Relaxed structures: LaSc3N4

One point defect at a time was put into LaSc3N4: N vacancy (next to 2 La and 4 Sc); Sc vacancy (site 2 of 2); La vacancy. The perfect cell has 32 atoms. Its lattice was held, and the atoms relaxed.

LaSc3N4 (Cmmm), relaxed in PBE:
{"group": "Cmmm", "cell": {"a": 6.734, "b": 9.484, "c": 3.337}, "sites": [["La", "2c", 0, 0.5, 0.5], ["N", "4g", 0.2276, 0, 0], ["N", "4j", 0, 0.2402, 0.5], ["Sc", "2d", 0, 0, 0.5], ["Sc", "4e", 0.25, 0.25, 0]]}

A neutral N vacancy (next to 2 La and 4 Sc) in LaSc3N4 (Cmmm), 32-atom cell, spin-polarized, relaxed in PBE:
{"group": "Imm2", "cell": {"a": 9.484, "b": 13.347, "c": 6.734}, "sites": [["La", "4d", 0, 0.1217, 0.5], ["La", "4d", 0, 0.3734, 0.4935], ["N", "2a", 0, 0, 0.783], ["N", "2b", 0, 0.5, 0.2292], ["N", "2b", 0, 0.5, 0.7773], ["N", "4d", 0, 0.2446, 0.7615], ["N", "4d", 0, 0.2477, 0.2237], ["N", "8e", 0.2378, 0.123, 0.0092], ["N", "8e", 0.2394, 0.3752, 0.9961], ["Sc", "4c", 0.2266, 0.5, 0.7685], ["Sc", "4c", 0.2462, 0, 0.7675], ["Sc", "4d", 0, 0.1329, 0.9865], ["Sc", "4d", 0, 0.3745, 0.0045], ["Sc", "8e", 0.2464, 0.2458, 0.2377]]}

A neutral Sc vacancy (site 2 of 2) in LaSc3N4 (Cmmm), 32-atom cell, spin-polarized, relaxed in PBE:
{"group": "Immm", "cell": {"a": 6.734, "b": 9.484, "c": 13.347}, "sites": [["La", "2b", 0, 0.5, 0.5], ["La", "2d", 0, 0.5, 0], ["La", "4j", 0, 0.5, 0.258], ["N", "4g", 0, 0.2446, 0], ["N", "4h", 0, 0.2514, 0.5], ["N", "8l", 0, 0.2383, 0.2593], ["N", "8m", 0.2207, 0, 0.1229], ["N", "8m", 0.2475, 0, 0.3629], ["Sc", "2a", 0, 0, 0], ["Sc", "4i", 0, 0, 0.2482], ["Sc", "16o", 0.2414, 0.239, 0.3756]]}

A neutral La vacancy in LaSc3N4 (Cmmm), 32-atom cell, relaxed in PBE:
{"group": "Immm", "cell": {"a": 6.734, "b": 9.484, "c": 13.347}, "sites": [["La", "2b", 0, 0.5, 0.5], ["La", "4j", 0, 0.5, 0.2416], ["N", "4g", 0, 0.2379, 0], ["N", "4h", 0, 0.2372, 0.5], ["N", "8l", 0, 0.2423, 0.2381], ["N", "8m", 0.2131, 0, 0.3697], ["N", "8m", 0.2298, 0, 0.1235], ["Sc", "2a", 0, 0, 0], ["Sc", "2c", 0, 0, 0.5], ["Sc", "4i", 0, 0, 0.2463], ["Sc", "16o", 0.2395, 0.2569, 0.1201]]}
